Computed properties of Mg2CdS2Te (P3m1)

Mg2CdS2Te was built from Pb2SnS2Te (P3m1; itself made from PbS by substitution) by replacing Pb by Mg, then replacing Sn by Cd.

Structure relaxed by r2SCAN in the program VASP. Also run on that structure: MVS (VASP). Relaxed separately: PBEsol (GPAW) and the machine-learned potential SevenNet-0.

Computing times, on virtual CPUs of a shared Intel Xeon server
Method | k-points | One run
r2SCAN (VASP) | 11×11×4 | not given
r2SCAN (GPAW) | 11×11×4 | 4.8 min on 8 CPUs
PBEsol (GPAW) | 11×11×4 | 3.1 min on 2 CPUs
SCAN (GPAW) | 11×11×4 | 5 min on 8 CPUs
MVS (VASP) | 11×11×4 | not given
HSE06 (VASP) | 10×10×4 | not given
SevenNet-0 | n/a | under 1 s on 1 CPU
One run is the wall time to compute the 6-atom cell from scratch, at fixed geometry with those k-points, plus any analysis of its bands, orbitals and charges, which differs between methods. HSE06 (VASP) takes its exact exchange from every second k-point along each axis.

Spin-orbit coupling is left out of the properties listed below, though the crystal holds Te. The formation energy's elemental references include the S8 molecule. MVS is the meta-GGA “made very simple”, a forerunner of SCAN. The density of states is a broadened average over interpolated bands, and can be 20% or more from the value at the Fermi level itself.

The crystal is trigonal, P3m1 (No. 156), with a = 3.906 Å, c = 9.619 Å. Its sites are S 1b (1/3, 2/3, 0.842), 1c (2/3, 1/3, 0.142); Cd 1b (1/3, 2/3, 0.312); Te 1a (0, 0, 0.506); Mg 1a (0, 0, 0.000), 1c (2/3, 1/3, 0.698).

At 0 K, SevenNet-0 finds no imaginary vibration in a supercell of 24 atoms.

Property | r2SCAN | PBEsol | SevenNet-0 | MVS
Band gap (eV) | 0.00 | 0.00 | n/a | 0.53
Formation energy (eV/atom) | −1.095 | −0.942 | −0.921 | n/a
Volume per atom (Å³) | 21.18 | 20.69 | 21.54 | n/a
Bulk modulus (GPa) | n/a | n/a | 59 | n/a
Density of states at E_F (states/eV per atom) | 0.05 | 0.11 | n/a | n/a

It has no band gap in r2SCAN, and the states at the Fermi level are mainly Te p.